Relaxed structures: W3VS8

A uniaxial stress strained W3VS8 along [100]. Positive strain is tensile. Indices refer to the conventional cell of the ordered crystal (Pmm2). On the hexagonal axes of the simpler crystal in which V and W aren't told apart, [100] is of the type <11-20>. The atoms and the rest of the lattice relaxed, so that the only stress is the imposed one.

W3VS8 (Pmm2), -1.6% uniaxial strain along [100], relaxed in PBE+D3(BJ) (VASP):
{"group": "Pmm2", "cell": {"a": 3.101, "b": 11.941, "c": 5.482}, "sites": [["S", "2g", 0, 0.1268, 0.8274], ["S", "2g", 0, 0.3676, 0.1653], ["S", "2h", 0.5, 0.1283, 0.3414], ["S", "2h", 0.5, 0.3677, 0.6656], ["V", "1c", 0.5, 0, 0.6703], ["W", "1a", 0, 0, 0.1638], ["W", "1b", 0, 0.5, 0.8333], ["W", "1d", 0.5, 0.5, 0.3334]]}

W3VS8 (Pmm2), -0.8% uniaxial strain along [100], relaxed in PBE+D3(BJ) (VASP):
{"group": "Pmm2", "cell": {"a": 3.127, "b": 11.929, "c": 5.473}, "sites": [["S", "2g", 0, 0.1267, 0.8267], ["S", "2g", 0, 0.3678, 0.166], ["S", "2h", 0.5, 0.1282, 0.3406], ["S", "2h", 0.5, 0.3679, 0.6663], ["V", "1c", 0.5, 0, 0.6701], ["W", "1a", 0, 0, 0.1637], ["W", "1b", 0, 0.5, 0.8335], ["W", "1d", 0.5, 0.5, 0.3335]]}

W3VS8 (Pmm2), +0.8% uniaxial strain along [100], relaxed in PBE+D3(BJ) (VASP):
{"group": "Pmm2", "cell": {"a": 3.177, "b": 11.906, "c": 5.455}, "sites": [["S", "2g", 0, 0.1264, 0.8253], ["S", "2g", 0, 0.3681, 0.1676], ["S", "2h", 0.5, 0.1278, 0.3387], ["S", "2h", 0.5, 0.3682, 0.6679], ["V", "1c", 0.5, 0, 0.6695], ["W", "1a", 0, 0, 0.1634], ["W", "1b", 0, 0.5, 0.8339], ["W", "1d", 0.5, 0.5, 0.3339]]}

W3VS8 (Pmm2), +1.6% uniaxial strain along [100], relaxed in PBE+D3(BJ) (VASP):
{"group": "Pmm2", "cell": {"a": 3.202, "b": 11.894, "c": 5.445}, "sites": [["S", "2g", 0, 0.1262, 0.8246], ["S", "2g", 0, 0.3683, 0.1685], ["S", "2h", 0.5, 0.1277, 0.3378], ["S", "2h", 0.5, 0.3684, 0.6688], ["V", "1c", 0.5, 0, 0.6692], ["W", "1a", 0, 0, 0.1633], ["W", "1b", 0, 0.5, 0.8341], ["W", "1d", 0.5, 0.5, 0.3342]]}

W3VS8 (Pmm2), +1.6% uniaxial strain along [100], other dimensions held, relaxed in PBE+D3(BJ) (VASP):
{"group": "Pmm2", "cell": {"a": 3.202, "b": 11.917, "c": 5.464}, "sites": [["S", "2g", 0, 0.1258, 0.825], ["S", "2g", 0, 0.3687, 0.1682], ["S", "2h", 0.5, 0.1273, 0.3381], ["S", "2h", 0.5, 0.3688, 0.6684], ["V", "1c", 0.5, 0, 0.6694], ["W", "1a", 0, 0, 0.1634], ["W", "1b", 0, 0.5, 0.834], ["W", "1d", 0.5, 0.5, 0.3341]]}
